Relaxed structures: MgGeO2

Films of MgGeO2 with (001) faces were cut to different thicknesses. Each has the bulk's composition, and bare surfaces. Indices refer to the conventional cell of the ordered crystal (Pnma). The in-plane lattice was held at the bulk's, and all atoms relaxed.

MgGeO2 (Pnma), relaxed in r2SCAN (VASP):
{"group": "Pnma", "cell": {"a": 6.362, "b": 3.362, "c": 10.004}, "sites": [["Ge", "4c", 0.0829, 0.75, 0.3907], ["Mg", "4c", 0.0268, 0.75, 0.8764], ["O", "4c", 0.1442, 0.25, 0.9488], ["O", "4c", 0.1566, 0.25, 0.2833]]}

MgGeO2 (Pnma), relaxed in PBEsol (VASP):
{"group": "Pnma", "cell": {"a": 6.387, "b": 3.367, "c": 9.995}, "sites": [["Ge", "4c", 0.0823, 0.75, 0.3928], ["Mg", "4c", 0.0286, 0.75, 0.8755], ["O", "4c", 0.1447, 0.25, 0.9501], ["O", "4c", 0.1553, 0.25, 0.2843]]}

The (001) surface of MgGeO2 (Pnma), 5.0 Å film, relaxed in r2SCAN (VASP):
8
Lattice="3.3599 0 0 0 6.3624 0 0 0 17.006" pbc="T T F"
Ge 0 4.076 6.619
O 0 2.253 6.709
Mg 1.68 1.948 7.586
O 1.68 4.002 7.842
O 1.68 0.821 9.164
Mg 1.68 5.129 9.42
O 0 5.434 10.297
Ge 0 0.895 10.387

The (001) surface of MgGeO2 (Pnma), 5.0 Å film, relaxed in PBEsol (VASP):
8
Lattice="3.3669 0 0 0 6.3778 0 0 0 17.006" pbc="T T F"
Ge 0 4.065 6.572
O 0 2.24 6.715
Mg 1.683 1.969 7.614
O 1.683 4.035 7.803
O 1.683 0.846 9.203
Mg 1.683 5.158 9.392
O 0 5.429 10.291
Ge 0 0.877 10.434

The (001) surface of MgGeO2 (Pnma), 10.1 Å film, relaxed in r2SCAN (VASP):
16
Lattice="3.3599 0 0 0 6.3624 0 0 0 22.0524" pbc="T T F"
O 0 2.401 6.652
Ge 0 4.208 6.939
Mg 1.68 1.916 7.434
O 1.68 3.893 8.121
O 1.68 0.605 8.891
Mg 1.68 4.962 9.773
Ge 0 1.062 9.964
O 0 5.693 10.537
O 1.68 3.851 11.516
Ge 1.68 2.12 12.088
Mg 0 4.582 12.279
O 0 2.576 13.161
O 0 5.651 13.931
Mg 0 1.265 14.618
Ge 1.68 5.336 15.113
O 1.68 0.78 15.4

The (001) surface of MgGeO2 (Pnma), 10.1 Å film, relaxed in PBEsol (VASP):
16
Lattice="3.3669 0 0 0 6.3778 0 0 0 22.0524" pbc="T T F"
O 0 2.409 6.639
Ge 0 4.221 6.928
Mg 1.683 1.93 7.44
O 1.683 3.909 8.114
O 1.683 0.614 8.899
Mg 1.683 4.984 9.767
Ge 0 1.07 9.981
O 0 5.709 10.548
O 1.683 3.857 11.504
Ge 1.683 2.119 12.071
Mg 0 4.583 12.285
O 0 2.575 13.154
O 0 5.658 13.938
Mg 0 1.259 14.613
Ge 1.683 5.346 15.124
O 1.683 0.78 15.414

The (001) surface of MgGeO2 (Pnma), 10.1 Å film, relaxed in optB88-vdW (CP2K):
16
Lattice="3.4442 0 0 0 6.3721 0 0 0 22.0524" pbc="T T F"
O 0 2.36 6.483
Ge 0 4.197 6.83
Mg 1.722 1.817 7.226
O 1.722 3.831 8.019
O 1.722 0.573 8.78
Mg 1.722 4.907 9.709
Ge 0 1.061 9.874
O 0 5.669 10.468
O 1.722 3.889 11.585
Ge 1.722 2.125 12.178
Mg 0 4.651 12.344
O 0 2.613 13.273
O 0 5.728 14.033
Mg 0 1.369 14.827
Ge 1.722 5.361 15.223
O 1.722 0.826 15.569

The (001) surface of MgGeO2 (Pnma), 15.1 Å film, relaxed in r2SCAN (VASP):
24
Lattice="3.3599 0 0 0 6.3624 0 0 0 27.0987" pbc="T T F"
O 0 2.386 6.673
Ge 0 4.193 6.96
Mg 1.68 1.901 7.457
O 1.68 3.878 8.14
O 1.68 0.6 8.921
Mg 1.68 4.944 9.79
Ge 0 1.05 9.997
O 0 5.672 10.544
O 1.68 3.833 11.547
Ge 1.68 2.106 12.154
Mg 0 4.584 12.279
O 0 2.582 13.227
O 0 5.763 13.872
Mg 0 1.402 14.82
Ge 1.68 5.287 14.945
O 1.68 0.652 15.552
O 0 2.491 16.555
Ge 0 4.231 17.102
Mg 1.68 1.763 17.309
O 1.68 3.782 18.178
O 1.68 0.697 18.959
Mg 1.68 5.082 19.642
Ge 0 1.012 20.139
O 0 5.567 20.426

The (001) surface of MgGeO2 (Pnma), 15.1 Å film, relaxed in PBEsol (VASP):
24
Lattice="3.3669 0 0 0 6.3778 0 0 0 27.0987" pbc="T T F"
O 0 2.387 6.658
Ge 0 4.199 6.94
Mg 1.683 1.912 7.463
O 1.683 3.894 8.127
O 1.683 0.611 8.932
Mg 1.683 4.964 9.78
Ge 0 1.057 10.019
O 0 5.686 10.553
O 1.683 3.839 11.535
Ge 1.683 2.106 12.141
Mg 0 4.584 12.285
O 0 2.583 13.221
O 0 5.772 13.878
Mg 0 1.395 14.813
Ge 1.683 5.294 14.958
O 1.683 0.65 15.564
O 0 2.497 16.546
Ge 0 4.246 17.079
Mg 1.683 1.775 17.319
O 1.683 3.8 18.166
O 1.683 0.705 18.971
Mg 1.683 5.101 19.636
Ge 0 1.01 20.158
O 0 5.575 20.44
